Relaxed structures: Mg6Ti11BiO30

A second Bi atom was put on Ti sites at different distances from the first, in Bi-doped MgTi2O5. All runs used one cell of 48 atoms, in which the atoms and the lattice relaxed.

Mg6Ti11BiO30 (P1), spin-polarized, relaxed in HSE06:
48
Lattice="2.4574 -0.0107 -6.5956 -5.0291 -7.7209 -0.0093 -5.064 7.7437 0.0029" pbc="T T T"
Mg 2.448 -0.017 -6.591
O -3.629 0.756 -6.253
O -3.604 5.881 -6.274
O -3.539 -4.401 -6.246
O -0.97 1.922 -5.573
O -1.035 -3.451 -5.48
O -6.119 -0.881 -5.513
Ti -1.77 -5.228 -5.177
Bi -1.709 -0.055 -5.102
Ti -1.781 5.046 -5.133
O -3.171 -6.577 -4.951
O -3.344 -1.507 -4.963
O -3.189 3.686 -4.94
Ti -4.708 -0.08 -4.766
Ti -4.557 -5.148 -4.739
Ti -4.601 5.016 -4.744
O -5.356 -3.424 -4.387
O -5.411 1.698 -4.416
O -0.06 -1.017 -4.275
O -2.83 -4.383 -3.66
O -2.928 0.834 -3.565
O -2.76 5.857 -3.638
Mg -3.838 -2.548 -3.271
Mg -8.76 0.022 -3.286
Mg -3.867 2.587 -3.25
O -4.825 -5.921 -2.959
O -4.881 -0.735 -2.974
O -4.79 4.372 -2.911
O -2.211 -1.63 -2.278
O -7.295 0.939 -2.2
O -2.248 3.447 -2.163
Ti -2.996 -5.045 -1.855
Ti -3.018 0.079 -1.828
Ti -3.021 5.212 -1.84
O -4.431 -3.716 -1.662
O -4.467 1.434 -1.61
O -4.421 6.601 -1.64
Ti -5.838 -5.095 -1.477
Ti -5.874 0.081 -1.479
Ti -5.849 5.288 -1.473
O -6.638 -1.669 -1.107
O -1.582 0.873 -1.068
O -6.639 3.519 -1.119
O -4.088 -0.864 -0.517
O -4.036 -5.901 -0.377
O -4.064 4.414 -0.359
Mg -5.097 -2.601 -0.022
Mg -5.09 2.625 -0.037

Mg6Ti11BiO30 (P1), spin-polarized, relaxed in PBEsol:
48
Lattice="2.4521 -0.0105 -6.5954 -5.0356 -7.7255 -0.0155 -5.0684 7.7468 -0.003" pbc="T T T"
Mg 2.441 -0.017 -6.587
O -3.555 -4.408 -6.254
O -3.641 0.759 -6.258
O -3.619 5.882 -6.281
O -0.979 1.938 -5.59
O -1.054 -3.452 -5.491
O -6.138 -0.888 -5.53
Ti -1.779 -5.234 -5.179
Bi -1.71 -0.056 -5.109
Ti -1.789 5.046 -5.133
O -3.178 -6.589 -4.954
O -3.363 -1.522 -4.975
O -3.198 3.679 -4.942
Ti -4.717 -0.084 -4.778
Ti -4.613 5.013 -4.758
Ti -4.566 -5.15 -4.748
O -5.362 -3.426 -4.384
O -5.415 1.696 -4.416
O -0.054 -1.022 -4.261
O -2.832 -4.383 -3.665
O -2.943 0.834 -3.571
O -2.763 5.863 -3.642
Mg -3.843 -2.549 -3.274
Mg -8.767 0.026 -3.291
Mg -3.875 2.59 -3.256
O -4.838 -5.932 -2.965
O -4.898 -0.742 -2.98
O -4.802 4.373 -2.915
O -2.216 -1.624 -2.302
O -7.304 0.949 -2.213
O -2.258 3.449 -2.175
Ti -3.002 -5.042 -1.855
Ti -3.02 0.081 -1.829
Ti -3.028 5.213 -1.839
O -4.44 -3.712 -1.668
O -4.47 1.439 -1.616
O -4.426 6.614 -1.644
Ti -5.846 -5.1 -1.49
Ti -5.88 0.077 -1.493
Ti -5.856 5.296 -1.49
O -6.646 -1.667 -1.107
O -1.58 0.874 -1.058
O -6.642 3.529 -1.119
O -4.092 -0.883 -0.536
O -4.037 -5.907 -0.382
O -4.065 4.414 -0.364
Mg -5.109 -2.607 -0.026
Mg -5.102 2.627 -0.044

Mg6Ti11BiO30 (P1), spin-polarized, relaxed in r2SCAN:
48
Lattice="2.4584 -0.0108 -6.6037 -5.0481 -7.7203 -0.0158 -5.0834 7.7433 -0.0035" pbc="T T T"
Mg 2.448 -0.017 -6.598
O -3.568 -4.398 -6.266
O -3.652 0.764 -6.269
O -3.632 5.886 -6.294
O -0.985 1.929 -5.599
O -1.056 -3.444 -5.504
O -6.153 -0.88 -5.543
Ti -1.782 -5.231 -5.179
Bi -1.716 -0.059 -5.106
Ti -1.792 5.045 -5.134
O -3.187 -6.588 -4.962
O -3.367 -1.52 -4.98
O -3.208 3.676 -4.95
Ti -4.582 -5.149 -4.762
Ti -4.732 -0.081 -4.788
Ti -4.629 5.011 -4.77
O -5.377 -3.422 -4.386
O -5.431 1.703 -4.416
O -0.058 -1.017 -4.268
O -2.841 -4.378 -3.666
O -2.943 0.84 -3.572
O -2.769 5.867 -3.642
Mg -3.855 -2.549 -3.281
Mg -8.796 0.024 -3.299
Mg -3.886 2.589 -3.262
O -4.854 -5.932 -2.975
O -4.909 -0.744 -2.988
O -4.818 4.368 -2.925
O -2.226 -1.629 -2.306
O -7.328 0.94 -2.223
O -2.267 3.443 -2.184
Ti -3.007 -5.041 -1.852
Ti -3.028 0.083 -1.828
Ti -3.034 5.213 -1.836
O -4.451 -3.707 -1.671
O -4.485 1.444 -1.62
O -4.439 6.613 -1.647
Ti -5.864 -5.094 -1.498
Ti -5.898 0.081 -1.496
Ti -5.876 5.293 -1.497
O -6.66 -1.672 -1.103
O -1.584 0.87 -1.057
O -6.66 3.52 -1.114
O -4.1 -0.875 -0.525
O -4.046 -5.907 -0.379
O -4.074 4.409 -0.36
Mg -5.117 -2.603 -0.028
Mg -5.111 2.626 -0.042

Mg3Ti5BiO15 (P1), close pair, relaxed in HSE06:
48
Lattice="2.4953 -0.012 -6.6426 -5.0665 -7.7573 0.0042 -5.1398 7.8052 0.0053" pbc="T T T"
O -3.512 -4.406 -6.281
O -3.676 0.853 -6.346
O -3.658 5.891 -6.343
O -0.932 2.07 -5.675
O -6.326 -0.905 -5.602
O -1.052 -3.46 -5.513
Ti -1.845 -5.211 -5.267
Ti -1.819 5.045 -5.156
Bi -1.561 -0.031 -5.07
O -3.203 -6.586 -4.988
O -3.32 -1.565 -4.976
O -3.212 3.703 -4.964
Ti -4.61 -5.123 -4.784
Bi -4.715 -0.03 -4.792
Ti -4.659 5.012 -4.76
O -5.383 -3.384 -4.415
O -5.52 1.834 -4.406
O 0.088 -1.107 -4.315
O -2.854 -4.405 -3.66
O -3.074 0.846 -3.553
O -2.727 5.852 -3.608
Mg -3.826 -2.599 -3.266
Mg -8.82 0.038 -3.311
Mg -3.906 2.639 -3.194
O -4.906 -5.951 -3.004
O -4.94 -0.828 -2.893
O -4.832 4.4 -2.921
O -2.207 -1.617 -2.284
O -7.376 0.952 -2.22
O -2.263 3.48 -2.14
Ti -3.004 -5.075 -1.873
Ti -3.071 0.045 -1.8
Ti -3.064 5.277 -1.832
O -4.458 -3.754 -1.667
O -4.486 6.649 -1.667
O -4.57 1.439 -1.607
Ti -5.882 -5.12 -1.504
Ti -5.951 0.108 -1.474
Ti -5.904 5.334 -1.469
O -1.624 0.888 -1.091
O -6.73 3.549 -1.141
O -6.735 -1.627 -1.034
O -4.128 -0.844 -0.512
O -4.073 -5.943 -0.377
O -4.149 4.457 -0.38
Mg -5.13 -2.584 -0.034
Mg -0.07 -0.003 -0.016
Mg -5.136 2.675 -0.047

Mg3Ti5BiO15 (P1), close pair, relaxed in PBEsol:
48
Lattice="2.4777 -0.0083 -6.6439 -5.0692 -7.7671 -0.0059 -5.135 7.8101 -0.0109" pbc="T T T"
O -3.666 0.866 -6.375
O -3.687 5.893 -6.35
O -3.539 -4.414 -6.298
O -0.962 2.094 -5.68
O -6.371 -0.925 -5.644
O -1.079 -3.455 -5.528
Ti -1.859 -5.215 -5.271
Ti -1.83 5.035 -5.168
Bi -1.57 -0.021 -5.106
O -3.225 -6.6 -4.998
O -3.302 -1.587 -4.994
O -3.23 3.698 -4.973
Ti -4.623 -5.128 -4.789
Bi -4.737 -0.042 -4.823
Ti -4.676 5.019 -4.781
O -5.379 -3.378 -4.422
O -5.525 1.861 -4.411
O 0.061 -1.104 -4.285
O -2.859 -4.414 -3.672
O -3.05 0.848 -3.578
O -2.736 5.859 -3.618
Mg -3.814 -2.606 -3.276
Mg -8.832 0.044 -3.329
Mg -3.9 2.647 -3.219
O -4.914 -5.963 -3.01
O -4.931 -0.849 -2.896
O -4.842 4.403 -2.931
O -2.207 -1.622 -2.303
O -7.376 0.954 -2.251
O -2.271 3.492 -2.156
Ti -3.013 -5.083 -1.875
Ti -3.07 0.045 -1.822
Ti -3.072 5.29 -1.841
O -4.463 -3.756 -1.675
O -4.49 6.664 -1.676
O -4.557 1.441 -1.631
Ti -5.893 -5.124 -1.513
Ti -5.95 0.098 -1.5
Ti -5.908 5.334 -1.492
O -6.727 3.552 -1.153
O -1.629 0.895 -1.085
O -6.742 -1.619 -1.034
O -4.133 -0.864 -0.55
O -4.066 -5.959 -0.385
O -4.147 4.456 -0.392
Mg -5.134 -2.596 -0.051
Mg -5.141 2.68 -0.069
Mg -0.088 0 -0.015

Mg3Ti5BiO15 (P1), close pair, relaxed in r2SCAN:
48
Lattice="2.491 -0.0102 -6.6497 -5.0837 -7.7582 -0.0035 -5.1564 7.8054 -0.0063" pbc="T T T"
O -3.693 0.869 -6.373
O -3.693 5.898 -6.362
O -3.545 -4.405 -6.302
O -0.957 2.076 -5.695
O -6.369 -0.909 -5.639
O -1.078 -3.449 -5.538
Ti -1.86 -5.213 -5.268
Ti -1.834 5.042 -5.158
Bi -1.568 -0.031 -5.083
O -3.225 -6.599 -5.001
O -3.327 -1.581 -4.994
O -3.236 3.694 -4.976
Ti -4.637 -5.124 -4.804
Bi -4.743 -0.034 -4.819
Ti -4.691 5.01 -4.79
O -5.402 -3.38 -4.417
O -5.542 1.854 -4.409
O 0.077 -1.105 -4.301
O -2.867 -4.403 -3.668
O -3.076 0.852 -3.572
O -2.736 5.865 -3.613
Mg -3.838 -2.602 -3.279
Mg -8.857 0.04 -3.329
Mg -3.919 2.645 -3.215
O -4.933 -5.963 -3.02
O -4.958 -0.842 -2.903
O -4.861 4.397 -2.938
O -2.22 -1.621 -2.31
O -7.404 0.951 -2.251
O -2.282 3.48 -2.163
Ti -3.015 -5.075 -1.87
Ti -3.082 0.048 -1.809
Ti -3.078 5.283 -1.829
O -4.477 -3.747 -1.676
O -4.505 6.663 -1.676
O -4.583 1.449 -1.625
Ti -5.909 -5.118 -1.522
Ti -5.972 0.108 -1.496
Ti -5.931 5.336 -1.497
O -1.628 0.887 -1.083
O -6.749 3.548 -1.141
O -6.757 -1.626 -1.028
O -4.141 -0.854 -0.526
O -4.079 -5.954 -0.38
O -4.159 4.453 -0.385
Mg -5.155 2.678 -0.059
Mg -5.148 -2.587 -0.045
Mg -0.076 -0.003 -0.016

Mg3Ti5BiO15 (P1), middle pair, relaxed in HSE06:
48
Lattice="2.529 -0.0235 -6.6342 -5.08 -7.7506 0.0116 -5.1806 7.8162 0.0296" pbc="T T T"
Mg -2.674 -2.622 -6.581
Mg -7.678 0.039 -6.587
Mg -2.67 2.633 -6.596
O -3.526 -4.409 -6.271
O -3.753 0.777 -6.271
O -3.625 5.925 -6.327
O -0.909 1.939 -5.686
O -1.025 -3.451 -5.481
O -6.199 -0.876 -5.481
Ti -1.763 -5.246 -5.196
Ti -1.791 5.068 -5.141
O -3.156 -6.595 -4.967
O -3.475 -1.484 -4.951
Bi -1.629 -0.065 -4.955
O -3.218 3.728 -4.95
Ti -4.587 -5.186 -4.804
Ti -4.738 -0.08 -4.785
Ti -4.655 5.054 -4.771
O -5.419 -3.458 -4.416
O 0.153 -1.086 -4.354
O -5.543 1.742 -4.426
O -2.848 -4.398 -3.652
O -3.097 0.985 -3.613
O -2.718 5.862 -3.602
Mg -3.911 -2.596 -3.312
Mg -8.847 0.059 -3.278
Mg -4.032 2.658 -3.254
O -4.888 -5.935 -3.006
O -4.925 -0.72 -2.901
O -4.831 4.43 -2.908
O -2.183 -1.692 -2.342
O -7.449 0.981 -2.163
O -2.288 3.46 -2.126
Ti -3.014 -5.032 -1.858
Ti -3.07 5.226 -1.865
Bi -3.138 0.076 -1.802
O -4.473 -3.71 -1.664
O -4.665 1.518 -1.56
O -4.48 6.647 -1.642
Ti -5.862 -5.074 -1.488
Ti -6.102 0.109 -1.375
Ti -5.872 5.324 -1.425
O -6.757 -1.648 -1.056
O -6.754 3.569 -1.102
O -1.471 0.907 -1.036
O -4.082 -5.89 -0.383
O -4.208 -0.882 -0.374
O -4.185 4.46 -0.361

Mg3Ti5BiO15 (P1), middle pair, relaxed in PBEsol:
48
Lattice="2.5249 -0.023 -6.629 -5.0855 -7.7528 0.0069 -5.192 7.8221 0.0214" pbc="T T T"
Mg -2.691 -2.628 -6.579
Mg -7.69 0.038 -6.589
Mg -2.689 2.634 -6.591
O -3.543 -4.415 -6.274
O -3.767 0.789 -6.267
O -3.638 5.927 -6.326
O -0.923 1.927 -5.704
O -1.04 -3.447 -5.487
O -6.217 -0.881 -5.489
Ti -1.774 -5.246 -5.191
Ti -1.802 5.069 -5.142
O -3.161 -6.604 -4.966
O -3.488 -1.492 -4.962
Bi -1.636 -0.073 -4.946
O -3.235 3.723 -4.946
Ti -4.6 -5.195 -4.812
Ti -4.752 -0.071 -4.79
Ti -4.668 5.057 -4.787
O -5.429 -3.47 -4.414
O -5.558 1.741 -4.427
O 0.162 -1.08 -4.345
O -2.85 -4.395 -3.655
O -3.108 1.002 -3.641
O -2.728 5.866 -3.606
Mg -3.921 -2.595 -3.316
Mg -8.861 0.071 -3.277
Mg -4.049 2.672 -3.259
O -4.894 -5.941 -3.011
O -4.945 -0.722 -2.907
O -4.855 4.442 -2.913
O -2.182 -1.703 -2.368
O -7.462 0.998 -2.172
O -2.309 3.456 -2.136
Ti -3.02 -5.029 -1.854
Ti -3.087 5.234 -1.86
Bi -3.138 0.091 -1.8
O -4.481 -3.7 -1.665
O -4.69 1.542 -1.579
O -4.484 6.661 -1.644
Ti -5.874 -5.067 -1.503
Ti -6.11 0.109 -1.383
Ti -5.892 5.328 -1.445
O -6.767 -1.646 -1.056
O -6.76 3.58 -1.099
O -1.444 0.914 -1.024
O -4.08 -5.893 -0.388
O -4.24 -0.886 -0.378
O -4.185 4.457 -0.363

Mg3Ti5BiO15 (P1), middle pair, relaxed in r2SCAN:
48
Lattice="2.5325 -0.0227 -6.6361 -5.1003 -7.7447 0.0075 -5.2074 7.8142 0.0212" pbc="T T T"
Mg -2.695 -2.62 -6.589
Mg -7.716 0.04 -6.6
Mg -2.692 2.633 -6.599
O -3.558 -4.402 -6.285
O -3.782 0.794 -6.28
O -3.65 5.929 -6.341
O -0.928 1.92 -5.71
O -1.047 -3.437 -5.499
O -6.233 -0.87 -5.501
Ti -1.777 -5.243 -5.188
Ti -1.805 5.069 -5.14
O -3.17 -6.601 -4.974
O -3.499 -1.492 -4.965
O -3.242 3.719 -4.954
Bi -1.634 -0.075 -4.938
Ti -4.616 -5.188 -4.823
Ti -4.761 -0.073 -4.799
Ti -4.685 5.05 -4.802
O -5.447 -3.462 -4.412
O 0.164 -1.08 -4.355
O -5.572 1.751 -4.421
O -2.861 -4.388 -3.654
O -3.119 0.996 -3.63
O -2.728 5.872 -3.603
Mg -3.934 -2.593 -3.319
Mg -8.886 0.063 -3.288
Mg -4.054 2.667 -3.263
O -4.917 -5.943 -3.021
O -4.954 -0.726 -2.905
O -4.869 4.432 -2.922
O -2.196 -1.698 -2.367
O -7.487 0.988 -2.184
O -2.316 3.449 -2.146
Ti -3.09 5.228 -1.856
Ti -3.026 -5.025 -1.848
Bi -3.154 0.089 -1.796
O -4.497 -3.695 -1.668
O -4.699 1.54 -1.576
O -4.5 6.659 -1.649
Ti -5.893 -5.064 -1.508
Ti -5.909 5.326 -1.455
Ti -6.131 0.114 -1.391
O -6.781 3.571 -1.093
O -6.783 -1.649 -1.05
O -1.461 0.906 -1.029
O -4.091 -5.891 -0.384
O -4.234 -0.882 -0.365
O -4.196 4.451 -0.36

Mg3Ti5BiO15 (P1), far pair, relaxed in HSE06:
48
Lattice="2.4841 -0.0212 -6.6418 -5.0705 -7.7503 -0.0166 -5.1495 7.8018 0.0039" pbc="T T T"
Mg -7.709 0.065 -6.625
Mg -2.662 2.601 -6.618
O -3.576 -4.41 -6.306
O -3.697 0.772 -6.311
O -3.711 6.033 -6.269
O -0.952 2.01 -5.624
O -1.064 -3.444 -5.544
O -6.207 -0.884 -5.536
Ti -1.775 -5.245 -5.216
Bi -1.684 -0.086 -5.07
Ti -1.78 5.099 -5.108
O -3.197 -6.598 -4.993
O -3.477 -1.51 -5.019
O -3.224 3.746 -4.986
Ti -4.6 -5.167 -4.815
Ti -4.731 -0.11 -4.783
Ti -4.685 5.045 -4.827
O -5.512 1.752 -4.497
O -5.416 -3.432 -4.414
O 0.018 -1.157 -4.2
O -2.832 -4.39 -3.677
O -3.067 0.851 -3.589
O -2.712 5.867 -3.604
Mg -3.943 -2.549 -3.301
Mg -8.816 0.02 -3.339
Mg -3.932 2.582 -3.31
O -4.825 -5.939 -2.978
O -4.986 -0.702 -3
O -4.825 4.328 -2.991
O -2.335 -1.582 -2.435
O -7.4 0.956 -2.209
O -2.272 3.464 -2.157
Ti -3.091 -5.131 -1.941
Ti -3.126 0.134 -1.85
Ti -2.948 5.218 -1.848
O -4.49 -3.742 -1.689
O -4.562 1.491 -1.614
O -4.396 6.708 -1.638
Ti -5.886 -5.13 -1.467
Bi -5.923 5.296 -1.528
Ti -5.939 0.139 -1.435
O -6.69 -1.675 -1.092
O -1.612 0.871 -1.117
O -6.785 3.471 -1.086
O -4.173 -0.833 -0.578
O -4.12 -5.915 -0.397
O -4.167 4.469 -0.378
Mg -5.141 -2.587 -0.031

Mg3Ti5BiO15 (P1), far pair, relaxed in PBEsol:
48
Lattice="2.4775 -0.0207 -6.6383 -5.077 -7.7544 -0.0235 -5.1544 7.8048 -0.0037" pbc="T T T"
Mg -7.721 0.073 -6.635
Mg -2.678 2.596 -6.621
O -3.596 -4.417 -6.311
O -3.71 0.77 -6.313
O -3.73 6.061 -6.251
O -6.221 -0.885 -5.553
O -0.967 1.997 -5.635
O -1.081 -3.441 -5.55
Ti -1.788 -5.244 -5.208
Bi -1.685 -0.096 -5.072
Ti -1.79 5.106 -5.112
O -3.206 -6.606 -4.994
O -3.494 -1.527 -5.035
O -3.236 3.742 -4.989
Ti -4.613 -5.177 -4.819
Ti -4.735 -0.105 -4.804
Ti -4.698 5.042 -4.836
O -5.518 1.75 -4.498
O -5.43 -3.445 -4.417
O 0.005 -1.159 -4.168
O -2.839 -4.386 -3.683
O -3.077 0.844 -3.604
O -2.718 5.879 -3.612
Mg -3.959 -2.553 -3.31
Mg -8.829 0.026 -3.348
Mg -3.934 2.58 -3.321
O -4.841 -5.948 -2.986
O -5.006 -0.705 -3.004
O -4.818 4.325 -3.003
O -2.356 -1.564 -2.479
O -7.411 0.961 -2.225
O -2.286 3.461 -2.17
Ti -3.099 -5.131 -1.935
Ti -2.958 5.221 -1.851
Ti -3.128 0.14 -1.849
O -4.503 -3.735 -1.696
O -4.566 1.497 -1.625
O -4.379 6.731 -1.633
Ti -5.897 -5.13 -1.481
Ti -5.944 0.133 -1.461
Bi -5.942 5.309 -1.54
O -6.696 -1.673 -1.097
O -1.603 0.867 -1.113
O -6.799 3.454 -1.073
O -4.17 -0.846 -0.586
O -4.119 -5.913 -0.4
O -4.166 4.465 -0.38
Mg -5.152 -2.591 -0.036

Mg3Ti5BiO15 (P1), far pair, relaxed in r2SCAN:
48
Lattice="2.4834 -0.0201 -6.6473 -5.0885 -7.7488 -0.0226 -5.1686 7.8008 -0.0051" pbc="T T T"
Mg -7.744 0.071 -6.645
Mg -2.684 2.598 -6.631
O -3.607 -4.406 -6.324
O -3.724 0.779 -6.328
O -3.742 6.051 -6.276
O -1.085 -3.434 -5.562
O -6.237 -0.878 -5.565
O -0.972 2.002 -5.646
Ti -1.79 -5.243 -5.209
Bi -1.686 -0.094 -5.071
Ti -1.794 5.102 -5.114
O -3.215 -6.606 -5.002
O -3.497 -1.523 -5.039
O -3.245 3.738 -4.996
Ti -4.628 -5.17 -4.833
Ti -4.748 -0.106 -4.812
Ti -4.713 5.039 -4.848
O -5.532 1.758 -4.496
O -5.442 -3.435 -4.417
O 0.01 -1.156 -4.18
O -2.846 -4.381 -3.682
O -3.079 0.852 -3.604
O -2.724 5.881 -3.611
Mg -8.854 0.025 -3.354
Mg -3.963 -2.55 -3.315
Mg -3.946 2.581 -3.324
O -4.856 -5.948 -2.994
O -5.014 -0.709 -3.013
O -4.844 4.32 -3.008
O -2.357 -1.575 -2.469
O -7.431 0.956 -2.236
O -2.293 3.456 -2.18
Ti -3.102 -5.127 -1.929
Ti -3.136 0.139 -1.85
Ti -2.963 5.22 -1.849
O -4.512 -3.73 -1.698
O -4.58 1.502 -1.627
O -4.403 6.726 -1.639
Ti -5.914 -5.127 -1.488
Ti -5.962 0.138 -1.463
Bi -5.953 5.305 -1.547
O -6.711 -1.677 -1.092
O -1.609 0.863 -1.109
O -6.812 3.46 -1.075
O -4.182 -0.841 -0.582
O -4.126 -5.915 -0.397
O -4.181 4.462 -0.382
Mg -5.162 -2.587 -0.038
